Relaxed structures: Sr3Au2Sn2

Films of Sr3Au2Sn2 with (001) faces were cut to different thicknesses. Each has the bulk's composition, and bare surfaces. Indices refer to the conventional cell of the ordered crystal (C2/m). The in-plane lattice was held at the bulk's, and all atoms relaxed.

Sr3Au2Sn2 (C2/m), relaxed in PBEsol:
{"group": "C2/m", "cell": {"a": 11.802, "b": 4.675, "c": 8.007, "beta": 109.3}, "sites": [["Au", "4i", 0.1846, 0.5, 0.9293], ["Sn", "4i", 0.0364, 0.5, 0.3441], ["Sr", "2a", 0, 0, 0], ["Sr", "4i", 0.1787, 0, 0.6548]]}

Sr3Au2Sn2 (C2/m), relaxed in r2SCAN+D3(BJ)-ATM:
{"group": "C2/m", "cell": {"a": 11.858, "b": 4.726, "c": 8.025, "beta": 109.13}, "sites": [["Au", "4i", 0.1844, 0.5, 0.9287], ["Sn", "4i", 0.037, 0.5, 0.3447], ["Sr", "2a", 0, 0, 0], ["Sr", "4i", 0.1778, 0, 0.654]]}

The (001) surface of Sr3Au2Sn2 (C2/m), 7.6 Å film, relaxed in r2SCAN:
7
Lattice="4.7531 0 0 -2.3765 5.9593 0 0 0 18.218" pbc="T T F"
Sr 2.377 5.264 6.44
Sn 2.377 1.814 6.464
Au 2.377 0.154 8.55
Sr 0 2.671 9.109
Au 2.377 5.189 9.668
Sr 2.377 0.079 11.778
Sn 2.377 3.529 11.754

The (001) surface of Sr3Au2Sn2 (C2/m), 7.6 Å film, relaxed in PBEsol:
7
Lattice="4.6744 0 0 -2.3372 5.9012 0 0 0 18.218" pbc="T T F"
Sn 2.337 1.83 6.472
Sr 2.337 5.224 6.473
Au 2.337 0.167 8.552
Sr 0 2.645 9.109
Au 2.337 5.124 9.666
Sr 2.337 0.067 11.745
Sn 2.337 3.461 11.746

The (001) surface of Sr3Au2Sn2 (C2/m), 7.6 Å film, relaxed in r2SCAN+D3(BJ)-ATM:
7
Lattice="4.726 0 0 -2.363 5.9294 0 0 0 18.218" pbc="T T F"
Sr 2.363 5.249 6.433
Sn 2.363 1.824 6.462
Au 2.363 0.164 8.549
Sr 0 2.658 9.109
Au 2.363 5.153 9.669
Sr 2.363 0.068 11.785
Sn 2.363 3.492 11.756

The (001) surface of Sr3Au2Sn2 (C2/m), 15.1 Å film, relaxed in r2SCAN:
14
Lattice="4.7531 0 0 -2.3765 5.9593 0 0 0 25.7754" pbc="T T F"
Sn 2.377 1.943 6.44
Sr 2.377 5.348 6.365
Au 2.377 0.113 8.431
Sr 0 2.548 9.058
Au 2.377 4.937 9.552
Sr 0 5.706 11.646
Sn 2.377 3.149 11.738
Sn 2.377 4.866 14.037
Sr 0 2.309 14.13
Au 2.377 3.077 16.224
Sr 0 5.466 16.718
Au 0 1.942 17.344
Sn 0 0.112 19.335
Sr 2.377 2.666 19.41

The (001) surface of Sr3Au2Sn2 (C2/m), 15.1 Å film, relaxed in PBEsol:
14
Lattice="4.6744 0 0 -2.3372 5.9012 0 0 0 25.7754" pbc="T T F"
Sr 2.337 5.319 6.431
Sn 2.337 1.967 6.519
Au 2.337 0.111 8.478
Sr 0 2.518 9.111
Au 2.337 4.871 9.572
Sn 2.337 3.109 11.744
Sr 0 5.653 11.655
Sn 2.337 4.828 14.032
Sr 0 2.283 14.12
Au 2.337 3.065 16.203
Sr 0 5.419 16.665
Au 0 1.924 17.297
Sn 0 0.068 19.257
Sr 2.337 2.617 19.345

The (001) surface of Sr3Au2Sn2 (C2/m), 15.1 Å film, relaxed in r2SCAN+D3(BJ)-ATM:
14
Lattice="4.726 0 0 -2.363 5.9294 0 0 0 25.7754" pbc="T T F"
Sr 2.363 5.346 6.378
Sn 2.363 1.965 6.464
Au 2.363 0.132 8.453
Sr 0 2.544 9.083
Au 2.363 4.917 9.566
Sn 2.363 3.128 11.742
Sr 0 5.68 11.658
Sn 2.363 4.846 14.034
Sr 0 2.294 14.117
Au 2.363 3.057 16.21
Sr 0 5.431 16.693
Au 0 1.913 17.322
Sn 0 0.08 19.311
Sr 2.363 2.628 19.397

The (001) surface of Sr3Au2Sn2 (C2/m), 22.7 Å film, relaxed in r2SCAN:
21
Lattice="4.7531 0 0 -2.3765 5.9593 0 0 0 33.3327" pbc="T T F"
Sr 2.377 5.389 6.34
Sn 2.377 1.984 6.419
Au 2.377 0.147 8.408
Sr 0 2.576 9.028
Au 2.377 4.962 9.524
Sr 0 5.703 11.625
Sn 2.377 3.156 11.695
Sr 0 2.288 14.043
Sn 2.377 4.855 14.03
Au 2.377 2.947 16.119
Sr 0 5.343 16.666
Au 0 1.779 17.214
Sr 2.377 2.439 19.29
Sn 2.377 5.831 19.303
Sn 0 1.571 21.637
Sr 0 4.983 21.707
Au 2.377 5.724 23.809
Sr 2.377 2.151 24.305
Au 0 4.58 24.925
Sn 0 2.742 26.914
Sr 2.377 5.297 26.992

The (001) surface of Sr3Au2Sn2 (C2/m), 22.7 Å film, relaxed in PBEsol:
21
Lattice="4.6744 0 0 -2.3372 5.9012 0 0 0 33.3327" pbc="T T F"
Sr 2.337 5.365 6.443
Sn 2.337 2.013 6.539
Au 2.337 0.149 8.494
Sr 0 2.552 9.119
Au 2.337 4.902 9.582
Sn 2.337 3.124 11.738
Sr 0 5.657 11.673
Sr 0 2.262 14.066
Sn 2.337 4.817 14.065
Au 2.337 2.922 16.128
Sr 0 5.291 16.666
Au 0 1.758 17.205
Sr 2.337 2.419 19.267
Sn 2.337 5.765 19.268
Sn 0 1.556 21.594
Sr 0 4.925 21.659
Au 2.337 5.68 23.751
Sr 2.337 2.129 24.214
Au 0 4.531 24.839
Sn 0 2.667 26.794
Sr 2.337 5.217 26.89

The (001) surface of Sr3Au2Sn2 (C2/m), 22.7 Å film, relaxed in r2SCAN+D3(BJ)-ATM:
21
Lattice="4.726 0 0 -2.363 5.9294 0 0 0 33.3327" pbc="T T F"
Sr 2.363 5.366 6.37
Sn 2.363 1.985 6.458
Au 2.363 0.149 8.445
Sr 0 2.559 9.068
Au 2.363 4.93 9.555
Sn 2.363 3.131 11.719
Sr 0 5.674 11.653
Sn 2.363 4.835 14.042
Sr 0 2.273 14.05
Au 2.363 2.936 16.121
Sr 0 5.316 16.666
Au 0 1.767 17.212
Sr 2.363 2.43 19.283
Sn 2.363 5.797 19.291
Sn 0 1.572 21.614
Sr 0 4.959 21.68
Au 2.363 5.703 23.777
Sr 2.363 2.144 24.264
Au 0 4.554 24.888
Sn 0 2.718 26.875
Sr 2.363 5.267 26.963
